Computed properties of TiNbNi2Cd2 (P-3m1)

TiNbNi2Cd2 was built from TiNbNi2Zn2 (P-3m1) by replacing Zn by Cd.

We optimised the atoms and lattice with plane-wave r2SCAN in VASP, keeping the symmetry. For comparison we relaxed it with PBEsol (VASP) and the machine-learned potential PET-OMat-S.

Computing times, on virtual CPUs of a shared Intel Xeon server
Method | k-points | One run
r2SCAN (VASP) | 11×11×8 | not given
r2SCAN (GPAW) | 11×11×8 | 3.3 min on 8 CPUs
PBEsol (VASP) | 11×11×8 | not given
v2-sregTM (VASP) | 11×11×8 | not given
PET-OMat-S | n/a | under 1 s on 1 CPU
One run is the wall time to compute the 6-atom cell from scratch, at fixed geometry with those k-points, plus any analysis of its bands, orbitals and charges, which differs between methods.

The properties listed below are for a state with no moment on Ni. The density of states is a broadened average over interpolated bands, and can be 20% or more from the value at the Fermi level itself.

data_TiNbNi2Cd2
_symmetry_space_group_name_H-M 'P-3m1'
_symmetry_Int_Tables_number 164
_cell_length_a 4.493
_cell_length_b 4.493
_cell_length_c 5.292
_cell_angle_alpha 90
_cell_angle_beta 90
_cell_angle_gamma 120
loop_
_atom_site_label
_atom_site_fract_x
_atom_site_fract_y
_atom_site_fract_z
Ti1 0 0 0
Ni1 0.3333 0.6667 0.266
Cd1 0.6667 0.3333 0.235
Nb1 0 0 0.5

At 0 K, PET-OMat-S finds no imaginary vibration in a supercell of 48 atoms.

Property | Method and value
Formation energy (eV/atom) | r2SCAN gives −0.009, PBEsol gives −0.050, PET-OMat-S gives −0.011
Volume per atom (Å³) | r2SCAN gives 15.42, PBEsol gives 15.06, PET-OMat-S gives 15.74
Bulk modulus (GPa) | PET-OMat-S gives 134
Density of states at E_F (states/eV per atom) | r2SCAN gives 0.52, PBEsol gives 0.52

It has no band gap in r2SCAN, and the states at the Fermi level are mainly Ni d, Nb d and Ti d.